Magnetic moments of BaBi2Mn2O8 (R-3)

The starting structure is that of BaNi2As2O8 (R-3), with Ni replaced by Mn, and As replaced by Bi.

Method
VASP relaxed the atoms and the lattice in PBE+U, with PBE PAW potentials (O, Mn_pv, Ba_sv_GW, Bi), a 520 eV cutoff, Gaussian smearing of 0.05 eV, U = 3.9 eV on Mn d and 5×5×5 k-points along the computed cell's own vectors. r2SCAN was run once at that geometry, with no U, from the same starting spins. The spins are collinear and spin–orbit coupling is left out, so no moment has an orbital part. An atom's moment is the part within a sphere round it, so the atoms' moments needn't add up to the cell's. In a test, such moments on V to Ni lay typically 0.2 to 0.4 μB from measured ordered moments. In a test, a search of spin orders like the one below ended with antiparallel spins for three in four known antiferromagnets, and with parallel ones for seven in eight ferromagnets.

Computing times, on virtual CPUs of a shared Intel Xeon server
Method | k-points | Work | Runs | Total CPU time
PBE+U (VASP) | 5×5×5 | 1 cell of 13 atoms, relaxed | 14 | 5.4 h
r2SCAN (VASP) | 5×5×5 | 1 cell of 13 atoms, fixed geometry | 1 | 26 min
A total includes any relaxation, mostly from another method's geometry, and further runs for band edges, spin states, other properties or references, whose cells and meshes can differ.

A machine-learned potential finds that the relaxed structure, once disturbed, distorts and gains about 43 meV per atom or more. The atoms moved far, or the cell changed much in shape, as it relaxed. So its bonds may not be those of the starting structure. The PBE+U formation energy is against the pure elements, each relaxed by the same method but with no U on Mn. It includes the fitted corrections of Wang et al. (2021) that the Materials Project uses: −0.687 eV for each O and −1.668 eV for each Mn. In a test on known compounds, such values lay typically 0.05 eV per atom from measured enthalpies, and over 0.18 in one case of ten. It doesn't show whether the crystal is stable against other compounds.

Structure
The crystal is trigonal (R-3). Its 13-atom cell in POSCAR format:
BaBi2Mn2O8
1.0
2.5613 4.4362 0
-2.5613 4.4362 0
0 -2.9575 10.3908
O Mn Ba Bi
8 2 1 2
Direct
0.1366 0.1366 0.4098
0.8634 0.8634 0.5902
0.9634 0.3627 0.8932
0.5671 0.9634 0.8932
0.3627 0.5671 0.8932
0.0366 0.6373 0.1068
0.4329 0.0366 0.1068
0.6373 0.4329 0.1068
0.6668 0.6668 0.0004
0.3332 0.3332 0.9996
0.5 0.5 0.5
0.9313 0.9313 0.794
0.0687 0.0687 0.206

Spin moments in μB, in the same order of atoms:
PBE+U: 0.00 0.00 0.00 0.00 0.00 0.00 0.00 0.00 3.03 −3.03 0.00 0.00 0.00
r2SCAN: 0.00 0.00 0.00 0.00 0.00 0.00 0.00 0.00 2.76 −2.76 0.00 0.00 0.00

Results
Property | Method and value
Net spin moment of the 13-atom cell | PBE+U gives 0.00 μB, r2SCAN gives 0.00 μB
Formation energy | PBE+U gives −1.823 eV/atom
Volume | PBE+U gives 18.16 Å³ per atom

In PBE+U the state given has antiparallel spins that cancel, and a gap at the computed k-points. Its spins started with sizes of 5 μB on Mn. The crystal was first relaxed from a start with parallel spins, and two other patterns of signs were then tried at that geometry. The lower lay 27 meV per atom of Mn below the first state, so it was relaxed in its turn and is the one given. The first had parallel spins, with a net moment of 6.00 μB for this cell. An order that wasn't tried may lie lower. The relaxation kept the symmetry of the atoms and their starting spins. Any distortions of under 0.02 Å were then averaged out.